Relaxed structures: YSc2In3Se6

In YSc2In3Se6, one In atom in 9 (site 1 of 2) was replaced by Zn, Tl or Pb. All runs used one cell of 36 atoms, in which the atoms and the lattice relaxed.

YSc2In3Se6 (C2/m), relaxed in HSE06:
{"group": "C2/m", "cell": {"a": 6.926, "b": 11.982, "c": 8.039, "beta": 106.65}, "sites": [["In", "2d", 0, 0.5, 0.5], ["In", "4h", 0, 0.1626, 0.5], ["Sc", "4g", 0, 0.3332, 0], ["Se", "4i", 0.219, 0.5, 0.1972], ["Se", "8j", 0.2403, 0.1734, 0.2015], ["Y", "2a", 0, 0, 0]]}

Zn substituting for In (site 1 of 2) in YSc2In3Se6 (C2/m), 1 in 9, relaxed in r2SCAN:
{"group": "C2/m", "cell": {"a": 15.352, "b": 11.965, "c": 11.923, "beta": 120.77}, "sites": [["In", "4h", 0, 0.1671, 0.5], ["In", "4i", 0.1671, 0, 0.8334], ["In", "8j", 0.1637, 0.3384, 0.828], ["Sc", "4g", 0, 0.1671, 0], ["Sc", "8j", 0.1672, 0.3332, 0.3334], ["Se", "4i", 0.0269, 0.5, 0.258], ["Se", "4i", 0.1404, 0, 0.0799], ["Se", "4i", 0.1926, 0, 0.5868], ["Se", "8j", 0.019, 0.173, 0.2414], ["Se", "8j", 0.1484, 0.3273, 0.0925], ["Se", "8j", 0.1827, 0.3281, 0.5726], ["Y", "2b", 0, 0.5, 0], ["Y", "4i", 0.1677, 0, 0.334], ["Zn", "2d", 0, 0.5, 0.5]]}

Zn substituting for In (site 1 of 2) in YSc2In3Se6 (C2/m), 1 in 9, relaxed in PBEsol:
{"group": "C2/m", "cell": {"a": 15.115, "b": 11.748, "c": 11.723, "beta": 120.9}, "sites": [["In", "4h", 0, 0.1659, 0.5], ["In", "4i", 0.1668, 0, 0.8338], ["In", "8j", 0.1636, 0.3401, 0.8281], ["Sc", "4g", 0, 0.1675, 0], ["Sc", "8j", 0.1679, 0.3326, 0.3337], ["Se", "4i", 0.0263, 0.5, 0.2597], ["Se", "4i", 0.1421, 0, 0.0794], ["Se", "4i", 0.1899, 0, 0.5873], ["Se", "8j", 0.0167, 0.1733, 0.2417], ["Se", "8j", 0.1509, 0.3271, 0.0918], ["Se", "8j", 0.1802, 0.3291, 0.5725], ["Y", "2b", 0, 0.5, 0], ["Y", "4i", 0.1674, 0, 0.334], ["Zn", "2d", 0, 0.5, 0.5]]}

Zn substituting for In (site 1 of 2) in YSc2In3Se6 (C2/m), 1 in 9, relaxed in HSE06:
{"group": "C2/m", "cell": {"a": 15.44, "b": 11.964, "c": 11.942, "beta": 120.91}, "sites": [["In", "4h", 0, 0.1663, 0.5], ["In", "4i", 0.1667, 0, 0.8334], ["In", "8j", 0.1641, 0.3386, 0.8283], ["Sc", "4g", 0, 0.1671, 0], ["Sc", "8j", 0.1672, 0.3331, 0.3333], ["Se", "4i", 0.0276, 0.5, 0.258], ["Se", "4i", 0.1394, 0, 0.0799], ["Se", "4i", 0.1939, 0, 0.5871], ["Se", "8j", 0.0198, 0.1731, 0.2411], ["Se", "8j", 0.1475, 0.3272, 0.0927], ["Se", "8j", 0.1838, 0.3278, 0.5724], ["Y", "2b", 0, 0.5, 0], ["Y", "4i", 0.1677, 0, 0.3341], ["Zn", "2d", 0, 0.5, 0.5]]}

Tl substituting for In (site 1 of 2) in YSc2In3Se6 (C2/m), 1 in 9, relaxed in r2SCAN:
{"group": "C2/m", "cell": {"a": 15.521, "b": 11.995, "c": 12.017, "beta": 121.14}, "sites": [["In", "4g", 0, 0.3374, 0], ["In", "4i", 0.1666, 0.5, 0.3334], ["In", "8j", 0.167, 0.1635, 0.3341], ["Sc", "4h", 0, 0.3334, 0.5], ["Sc", "8j", 0.1664, 0.1667, 0.8331], ["Se", "4i", 0.0267, 0, 0.7516], ["Se", "4i", 0.1396, 0.5, 0.5804], ["Se", "4i", 0.194, 0.5, 0.0864], ["Se", "8j", 0.0185, 0.3269, 0.7403], ["Se", "8j", 0.1479, 0.1734, 0.5929], ["Se", "8j", 0.1862, 0.1742, 0.0744], ["Tl", "2a", 0, 0, 0], ["Y", "2c", 0, 0, 0.5], ["Y", "4i", 0.1667, 0.5, 0.8334]]}

Tl substituting for In (site 1 of 2) in YSc2In3Se6 (C2/m), 1 in 9, relaxed in PBEsol:
{"group": "C2/m", "cell": {"a": 15.287, "b": 11.784, "c": 11.817, "beta": 121.22}, "sites": [["In", "4g", 0, 0.3394, 0], ["In", "4i", 0.1668, 0.5, 0.3332], ["In", "8j", 0.1674, 0.1622, 0.3343], ["Sc", "4h", 0, 0.3331, 0.5], ["Sc", "8j", 0.1661, 0.167, 0.833], ["Se", "4i", 0.0246, 0, 0.752], ["Se", "4i", 0.1413, 0.5, 0.5796], ["Se", "4i", 0.1927, 0.5, 0.0872], ["Se", "8j", 0.0163, 0.327, 0.7408], ["Se", "8j", 0.15, 0.1734, 0.5927], ["Se", "8j", 0.1842, 0.1746, 0.0751], ["Tl", "2a", 0, 0, 0], ["Y", "2c", 0, 0, 0.5], ["Y", "4i", 0.1669, 0.5, 0.8334]]}

Tl substituting for In (site 1 of 2) in YSc2In3Se6 (C2/m), 1 in 9, relaxed in HSE06:
{"group": "C2/m", "cell": {"a": 15.583, "b": 11.995, "c": 12.035, "beta": 121.27}, "sites": [["In", "4g", 0, 0.3384, 0], ["In", "4i", 0.1666, 0.5, 0.3332], ["In", "8j", 0.1671, 0.1632, 0.3346], ["Sc", "4h", 0, 0.3333, 0.5], ["Sc", "8j", 0.1663, 0.1668, 0.8332], ["Se", "4i", 0.0274, 0, 0.7517], ["Se", "4i", 0.1387, 0.5, 0.5803], ["Se", "4i", 0.1951, 0.5, 0.0864], ["Se", "8j", 0.0193, 0.3269, 0.7402], ["Se", "8j", 0.1471, 0.1735, 0.5933], ["Se", "8j", 0.1867, 0.1743, 0.0741], ["Tl", "2a", 0, 0, 0], ["Y", "2c", 0, 0, 0.5], ["Y", "4i", 0.1669, 0.5, 0.8333]]}

Pb substituting for In (site 1 of 2) in YSc2In3Se6 (C2/m), 1 in 9, spin-polarized, relaxed in r2SCAN:
{"group": "C2/m", "cell": {"a": 15.564, "b": 11.99, "c": 12.152, "beta": 122.4}, "sites": [["In", "4g", 0, 0.3393, 0], ["In", "4i", 0.1651, 0.5, 0.3375], ["In", "8j", 0.1626, 0.1574, 0.3247], ["Pb", "2a", 0, 0, 0], ["Sc", "4h", 0, 0.3328, 0.5], ["Sc", "8j", 0.1696, 0.1674, 0.8292], ["Se", "4i", 0.0328, 0, 0.7507], ["Se", "4i", 0.1409, 0.5, 0.5834], ["Se", "4i", 0.1892, 0.5, 0.0832], ["Se", "8j", 0.0198, 0.326, 0.7383], ["Se", "8j", 0.15, 0.174, 0.5933], ["Se", "8j", 0.1809, 0.1712, 0.0648], ["Y", "2c", 0, 0, 0.5], ["Y", "4i", 0.1671, 0.5, 0.8342]]}

Pb substituting for In (site 1 of 2) in YSc2In3Se6 (C2/m), 1 in 9, spin-polarized, relaxed in PBEsol:
{"group": "C2/m", "cell": {"a": 15.31, "b": 11.762, "c": 11.841, "beta": 121.72}, "sites": [["In", "4g", 0, 0.3427, 0], ["In", "4i", 0.1648, 0.5, 0.3334], ["In", "8j", 0.1663, 0.1611, 0.3325], ["Pb", "2a", 0, 0, 0], ["Sc", "4h", 0, 0.333, 0.5], ["Sc", "8j", 0.168, 0.1677, 0.831], ["Se", "4i", 0.0269, 0, 0.7541], ["Se", "4i", 0.142, 0.5, 0.5802], ["Se", "4i", 0.1916, 0.5, 0.0863], ["Se", "8j", 0.0178, 0.3266, 0.7409], ["Se", "8j", 0.1505, 0.1731, 0.5924], ["Se", "8j", 0.1796, 0.1722, 0.0697], ["Y", "2c", 0, 0, 0.5], ["Y", "4i", 0.1674, 0.5, 0.8335]]}

Pb substituting for In (site 1 of 2) in YSc2In3Se6 (C2/m), 1 in 9, spin-polarized, relaxed in HSE06:
{"group": "C2/m", "cell": {"a": 15.616, "b": 11.99, "c": 12.179, "beta": 122.6}, "sites": [["In", "4g", 0, 0.3396, 0], ["In", "4i", 0.1658, 0.5, 0.3371], ["In", "8j", 0.1615, 0.1565, 0.3244], ["Pb", "2a", 0, 0, 0], ["Sc", "4h", 0, 0.3329, 0.5], ["Sc", "8j", 0.1698, 0.1676, 0.8294], ["Se", "4i", 0.0335, 0, 0.7506], ["Se", "4i", 0.1401, 0.5, 0.5835], ["Se", "4i", 0.1899, 0.5, 0.0829], ["Se", "8j", 0.0207, 0.3258, 0.738], ["Se", "8j", 0.1495, 0.1741, 0.5937], ["Se", "8j", 0.1808, 0.1709, 0.0638], ["Y", "2c", 0, 0, 0.5], ["Y", "4i", 0.1674, 0.5, 0.8341]]}
